Relaxed structures: Y3Sc2InN6

In Y3Sc2InN6, one Y atom in 9 (site 1 of 3) was replaced by Ca or Sr. All runs used one cell of 36 atoms, in which the atoms and the lattice relaxed.

Y3Sc2InN6 (C2), relaxed in r2SCAN (VASP):
{"group": "C2", "cell": {"a": 5.835, "b": 10.022, "c": 5.806, "beta": 109.9}, "sites": [["In", "2b", 0, 0.5012, 0.5], ["N", "4c", 0.2315, 0.9956, 0.7572], ["N", "4c", 0.2376, 0.8375, 0.2514], ["N", "4c", 0.2479, 0.6683, 0.7475], ["Sc", "2a", 0, 0.9957, 0], ["Sc", "2b", 0, 0.8359, 0.5], ["Y", "2a", 0, 0.3332, 0], ["Y", "2a", 0, 0.6655, 0], ["Y", "2b", 0, 0.1654, 0.5]]}

Y3Sc2InN6 (C2), relaxed in PBEsol (VASP):
{"group": "C2", "cell": {"a": 5.795, "b": 9.946, "c": 5.763, "beta": 109.9}, "sites": [["In", "2b", 0, 0.5011, 0.5], ["N", "4c", 0.23, 0.9957, 0.7583], ["N", "4c", 0.2367, 0.8368, 0.2507], ["N", "4c", 0.2484, 0.6694, 0.7477], ["Sc", "2a", 0, 0.9958, 0], ["Sc", "2b", 0, 0.8354, 0.5], ["Y", "2a", 0, 0.3331, 0], ["Y", "2a", 0, 0.6654, 0], ["Y", "2b", 0, 0.1655, 0.5]]}

Y3Sc2InN6 (C2), relaxed in BEEF-vdW (VASP):
{"group": "C2", "cell": {"a": 5.867, "b": 10.072, "c": 5.835, "beta": 109.89}, "sites": [["In", "2b", 0, 0.5014, 0.5], ["N", "4c", 0.2297, 0.9958, 0.7587], ["N", "4c", 0.2364, 0.8367, 0.2503], ["N", "4c", 0.2484, 0.6698, 0.7477], ["Sc", "2a", 0, 0.9948, 0], ["Sc", "2b", 0, 0.8357, 0.5], ["Y", "2a", 0, 0.3331, 0], ["Y", "2a", 0, 0.6652, 0], ["Y", "2b", 0, 0.1652, 0.5]]}

Ca substituting for Y (site 1 of 3) in Y3Sc2InN6 (C2), 1 in 9, relaxed in r2SCAN (VASP):
36
Lattice="-0.9577 -5.0172 -5.4457 -0.9577 5.0172 -5.4457 7.8006 0 -5.4703" pbc="T T T"
Sc 4.912 -1.645 -13.643
Y 4.908 1.662 -13.638
N 3.026 -1.625 -12.276
N 5.747 -0.043 -12.238
Y 0.997 -1.687 -10.87
Sc 3.924 -0.044 -10.908
N 2.101 -0.043 -9.577
N 5.016 4.972 -9.587
N 2.022 -3.336 -9.534
N -1.047 -1.591 -9.543
N 4.821 -1.625 -9.54
N 4.897 1.693 -9.539
In 2.905 -4.998 -8.169
Sc 2.935 -1.645 -8.173
In 0.023 -0.004 -8.173
In 5.9 0.019 -8.201
Y 2.939 1.662 -8.178
N 3.908 -3.324 -6.83
N 1.094 -1.591 -6.802
N 6.91 -1.637 -6.842
N 3.788 -0.045 -6.783
N 0.986 1.684 -6.819
N 6.783 1.682 -6.835
N 0.895 4.935 -6.75
Y 1.949 -3.359 -5.474
Y -0.95 -1.687 -5.475
Y 4.881 -1.666 -5.462
Y 4.881 1.658 -5.462
Sc -0.948 4.978 -5.459
Sc 1.953 -0.039 -5.441
Y -0.944 1.658 -5.425
N 0.018 -3.333 -4.08
N 2.852 -1.637 -4.082
N 0.11 -0.082 -4.149
Sc 0.981 -1.621 -2.727
Ca 0.981 1.669 -2.727

Ca substituting for Y (site 1 of 3) in Y3Sc2InN6 (C2), 1 in 9, relaxed in PBEsol (VASP):
36
Lattice="-0.9525 -4.9797 -5.4053 -0.9525 4.9797 -5.4053 7.7444 0 -5.4271" pbc="T T T"
Sc 4.874 -1.641 -13.538
Y 4.87 1.649 -13.534
N 3.004 -1.619 -12.179
N 5.912 3.348 -12.19
N 5.692 -0.041 -12.138
Y 0.987 -1.675 -10.789
Sc 3.893 -0.045 -10.825
N 2.002 -3.297 -9.461
N -1.046 -1.587 -9.475
N 4.782 -1.619 -9.471
N 2.094 -0.041 -9.513
N 4.857 1.693 -9.467
N 4.989 4.937 -9.52
In 2.882 -4.962 -8.107
Sc 2.912 -1.641 -8.112
In 0.021 -0.006 -8.112
In 5.856 0.017 -8.138
Y 2.915 1.649 -8.117
N 3.881 -3.286 -6.778
N 0.979 1.684 -6.769
N 6.737 1.683 -6.784
N 1.087 -1.587 -6.748
N 3.749 -0.043 -6.725
N 0.874 4.901 -6.693
Y 1.934 -3.336 -5.433
Y -0.945 -1.675 -5.434
Y 4.845 -1.655 -5.42
Sc 1.937 -0.04 -5.4
Y -0.94 1.643 -5.385
Y 4.845 1.642 -5.42
Sc -0.943 4.939 -5.418
N 2.827 -1.632 -4.055
N 0.12 -0.079 -4.125
N 0.015 -3.296 -4.048
Sc 0.973 -1.618 -2.706
Ca 0.973 1.655 -2.706

Ca substituting for Y (site 1 of 3) in Y3Sc2InN6 (C2), 1 in 9, relaxed in BEEF-vdW (VASP):
36
Lattice="-0.9646 -5.0439 -5.4756 -0.9646 5.0439 -5.4756 7.8442 0 -5.498" pbc="T T T"
Sc 4.936 -1.655 -13.715
Y 4.933 1.67 -13.71
N 3.044 -1.641 -12.336
N 5.762 -0.043 -12.296
N 5.989 3.389 -12.347
Sc 3.943 -0.053 -10.966
Y 1.001 -1.696 -10.931
N 2.03 -3.336 -9.586
N 4.843 -1.641 -9.596
N 2.124 -0.043 -9.637
N 4.919 1.716 -9.592
N 5.055 4.999 -9.645
In 2.921 -5.022 -8.214
Sc 2.951 -1.655 -8.218
In 0.021 -0.001 -8.217
In 5.931 0.022 -8.242
Y 2.953 1.67 -8.222
N 3.932 -3.328 -6.865
N 0.993 1.705 -6.854
N 6.821 1.707 -6.871
N 1.104 -1.608 -6.832
N 3.796 -0.045 -6.812
N 0.883 4.962 -6.778
Y 1.959 -3.38 -5.503
Y -0.958 -1.696 -5.503
Y 4.908 -1.676 -5.491
Sc 1.961 -0.049 -5.473
Y -0.952 1.664 -5.456
Y 4.908 1.663 -5.491
Sc -0.954 4.994 -5.486
N 0.124 -0.082 -4.18
N 0.014 -3.339 -4.105
N 2.862 -1.655 -4.109
N -0.097 3.435 -4.126
Sc 0.986 -1.628 -2.742
Ca 0.986 1.677 -2.742

Sr substituting for Y (site 1 of 3) in Y3Sc2InN6 (C2), 1 in 9, relaxed in r2SCAN (VASP):
36
Lattice="-0.9616 -5.0396 -5.4694 -0.9616 5.0396 -5.4694 7.8352 0 -5.4945" pbc="T T T"
Sc 4.908 -1.635 -13.706
Y 4.928 1.67 -13.697
N 3.039 -1.63 -12.328
N 5.769 -0.039 -12.293
Y 6.868 -1.691 -10.979
Sc 3.941 -0.042 -10.955
Y 1.007 1.663 -10.953
Y 1.014 -1.691 -10.932
N 2.082 -3.352 -9.596
N -1.084 -1.56 -9.608
N 4.844 -1.63 -9.583
N 2.114 -0.039 -9.618
N 4.918 1.703 -9.584
N 5.027 4.991 -9.616
In 2.944 -5.028 -8.209
Sr 0.024 -3.354 -8.208
Sc 2.975 -1.635 -8.205
In 0.024 0.015 -8.208
In 5.901 0.012 -8.232
Y 2.955 1.67 -8.214
N 3.927 -3.337 -6.858
N 6.936 -1.648 -6.874
N 0.989 1.699 -6.854
N 1.132 -1.56 -6.809
N 3.817 -0.049 -6.825
N 6.762 1.688 -6.845
N 0.911 4.92 -6.742
Y 4.903 -1.678 -5.486
Sc 1.963 -0.057 -5.478
Y -0.96 1.663 -5.463
Y 4.903 1.663 -5.486
Sc -0.954 4.983 -5.469
N 0.098 -0.119 -4.206
N 0.02 -3.34 -4.093
N 2.87 -1.648 -4.098
Sc 0.985 -1.658 -2.739

Sr substituting for Y (site 1 of 3) in Y3Sc2InN6 (C2), 1 in 9, relaxed in PBEsol (VASP):
36
Lattice="-0.9557 -5.001 -5.4284 -0.9557 5.001 -5.4284 7.7796 0 -5.4519" pbc="T T T"
Sc 4.87 -1.626 -13.6
Y 4.892 1.659 -13.592
N 3.02 -1.626 -12.232
N 5.715 -0.039 -12.194
N 5.935 3.358 -12.246
Y 6.818 -1.68 -10.896
Sc 3.912 -0.037 -10.872
Y 0.999 1.65 -10.871
Y 1.006 -1.68 -10.849
N 2.109 -0.039 -9.551
N 5.002 4.954 -9.55
N 2.063 -3.313 -9.522
N 4.804 -1.626 -9.513
N 4.877 1.697 -9.514
In 5.857 0.011 -8.17
Y 2.932 1.659 -8.153
In 2.923 -4.99 -8.146
Sr 0.022 -3.329 -8.147
Sc 2.954 -1.626 -8.145
In 0.022 0.012 -8.147
N 3.903 -3.304 -6.802
N 1.125 -1.558 -6.754
N 3.778 -0.047 -6.766
N 0.984 1.697 -6.802
N 6.717 1.688 -6.795
N 0.89 4.883 -6.682
Y 4.868 -1.666 -5.444
Sc 1.949 -0.055 -5.437
Y -0.954 1.65 -5.422
Y 4.868 1.65 -5.444
Sc -0.949 4.946 -5.427
N 0.11 -0.118 -4.183
N 0.016 -3.304 -4.063
N 2.845 -1.643 -4.071
N -0.125 3.443 -4.111
Sc 0.978 -1.652 -2.718

Sr substituting for Y (site 1 of 3) in Y3Sc2InN6 (C2), 1 in 9, relaxed in BEEF-vdW (VASP):
36
Lattice="-0.9685 -5.0669 -5.5005 -0.9685 5.0669 -5.5005 7.8812 0 -5.524" pbc="T T T"
Sc 4.931 -1.645 -13.776
Y 4.956 1.677 -13.772
N 3.059 -1.647 -12.395
N 5.786 -0.039 -12.354
N 6.014 3.401 -12.406
Y 1.021 -1.701 -10.997
Y 6.905 -1.701 -11.037
Sc 3.963 -0.046 -11.017
Y 1.012 1.668 -11.014
N 2.14 -0.039 -9.68
N 5.069 5.019 -9.679
N 2.096 -3.344 -9.646
N 4.866 -1.647 -9.639
N 4.938 1.722 -9.643
In 2.962 -5.05 -8.258
Sr 0.022 -3.375 -8.255
Sc 2.994 -1.645 -8.257
In 0.022 0.016 -8.255
In 5.932 0.017 -8.275
Y 2.97 1.677 -8.262
N 3.956 -3.345 -6.89
N 3.825 -0.048 -6.854
N 0.996 1.722 -6.893
N 6.798 1.723 -6.887
N 1.142 -1.579 -6.838
N 0.901 4.946 -6.766
Y 4.931 -1.688 -5.516
Sc 1.97 -0.071 -5.514
Y -0.968 1.668 -5.495
Y 4.931 1.669 -5.516
Sc -0.957 4.996 -5.495
N 0.112 -0.121 -4.243
N -0.129 3.488 -4.171
N 0.017 -3.345 -4.116
N 2.88 -1.666 -4.127
Sc 0.991 -1.67 -2.754
